Computed properties of Ru2TiSi (P4/mmm)

Ru2TiSi was built from Ru2GeSi (P4/mmm; itself made from CoSi by substitution) by replacing Ge by Ti.

How was it computed?
PBEsol: plane-wave DFT, gave the structure
PET-OMAD-S: machine-learned potential, relaxed for itself

Computing times, on virtual CPUs of a shared Intel Xeon (Granite Rapids) server
Method | k-points | One run
PBEsol | 12×12×6 | 22 s on 1 CPU
r2SCAN | 12×12×6 | 43 s on 1 CPU
PET-OMAD-S | n/a | under 1 s on 1 CPU
One run is the wall time to compute the 4-atom cell from scratch, at fixed geometry with those k-points, plus any analysis of its bands, orbitals and charges, which differs between methods.

The plasma energy is the unscreened one, from the bands' slopes on the Fermi surface, which was sampled on a fine grid of its own, and not on the k-mesh. It is not the plasmon's energy, which is shifted by transitions between bands. Among metals that have been measured, Drude fits to optical data mostly come within 10% of such values for simple and noble metals. They are up to about 40% lower for transition metals and their compounds, and lower still for strongly correlated ones. The mean over directions is a root mean square, and can be far from the value in any one direction: here the values in the basal plane and along c differ by a factor of up to 1.7. The resistivity is only the part that phonons cause in a perfect, ordered crystal, by the Boltzmann equation with harmonic phonons and no thermal expansion. In tests, half of 39 compounds measured 1.2 to 2 times PBEsol's, in part from their defects. A third measured more, carbides often several times as much, and a few somewhat less. The mean over directions is the inverse of the mean conductivity, and is near a polycrystal's value.

What does the calculation predict?
Method | Formation energy (eV/atom) | Volume per atom (Å³) | Resistivity from phonons at 300 K (mean over directions), in μΩ cm | Drude plasma energy (mean over directions), in eV
PBEsol | −0.791 | 13.17 | 15.02 | 3.57
PET-OMAD-S | −0.813 | 13.14 | n/a | n/a

It has no band gap in PBEsol, and the states at the Fermi level are mainly Ti d and Ru d.

What is known of its stability?
At 0 K, PBEsol finds no imaginary vibration in a supercell of 72 atoms.

Where are the atoms?
The crystal is tetragonal (P4/mmm). Its primitive cell in POSCAR format:
Ru2TiSi
1.0
2.9931 0 0
0 2.9931 0
0 0 5.8801
Si Ti Ru
1 1 2
Direct
0.5 0.5 0
0.5 0.5 0.5
0 0 0.7618
0 0 0.2382